CoNi12Li3 (P4/mmm)

CoNi12Li3 was derived from CoNi12Cu3 (P4/mmm) by replacing Cu by Li.

Method
The geometry is from r2SCAN (500 eV cutoff) under symmetry constraints. Values from the hybrid HSE06 and PBEsol follow a separate relaxation.

Computing times, on virtual CPUs of a shared AMD EPYC server
Method | k-points | One run
r2SCAN | 9×9×2 | 2.1 min on 1 CPU
PBEsol | 9×9×2 | 75 s on 1 CPU
HSE06 | 9×9×2 | 1.9 min on 16 CPUs
PBEsol+DMFT (w2dynamics) | 10×10×2 | not given
One run is the wall time to compute the 16-atom cell from scratch, at fixed geometry with those k-points, plus any analysis of its bands, orbitals and charges, which differs between methods. DMFT's k-points and times are for primitive cells, which can have fewer atoms, and one run covers its bands and all the iterations of its loop.

r2SCAN tends to overstate a metal's moments. HSE06 tends to make a metal's bands too wide and its moments too large, so a GGA is often nearer to measurement. The density of states is a broadened average over interpolated bands, and can be 20% or more from the value at the Fermi level itself. The spins were started parallel, and another order may lie lower.

Structure
The crystal is tetragonal (P4/mmm). Its primitive cell in POSCAR format:
CoNi12Li3
1.0
3.4847 0 0
0 3.4847 0
0 0 13.8855
Co Ni Li
1 12 3
Direct
0 0 0
0.5 0.5 0
0.5 0.5 0.5
0.5 0.5 0.2507
0.5 0.5 0.7493
0 0.5 0.1234
0 0.5 0.8766
0.5 0 0.1234
0.5 0 0.8766
0 0.5 0.3753
0 0.5 0.6247
0.5 0 0.3753
0.5 0 0.6247
0 0 0.5
0 0 0.2508
0 0 0.7492

Stability
At 0 K, PBEsol finds no imaginary vibration at the zone centre. In r2SCAN it is unstable against its elements.

Properties
Formation energy (eV/atom): r2SCAN gives 0.044, HSE06 gives −0.011, PBEsol gives 0.039
Spin moment per atom (μB): r2SCAN gives 0.57, HSE06 gives 0.63, PBEsol gives 0.50
Volume per atom (Å³): r2SCAN gives 10.54, HSE06 gives 10.90, PBEsol gives 10.39
Bulk modulus (GPa): r2SCAN gives 161, PBEsol gives 167
Density of states within 0.4 eV of E_F (states/eV per atom): r2SCAN gives 0.85, HSE06 gives 0.35, PBEsol gives 1.24

It has no band gap in r2SCAN, and the states at the Fermi level are mainly Ni d. It has none in HSE06 either. Dynamical mean-field theory (PBEsol+DMFT in w2dynamics; U = 7.3 eV and J = 0.88 eV on Co d; U = 8.5 eV and J = 0.93 eV on Ni d) describes the paramagnet at 600 K. Such results depend on U and J. The paramagnet is a metal whose quasiparticles are damped, so its mass enhancement is rough. It has a mass enhancement of 2.4 and unscreened d moments of up to 1.2 μB.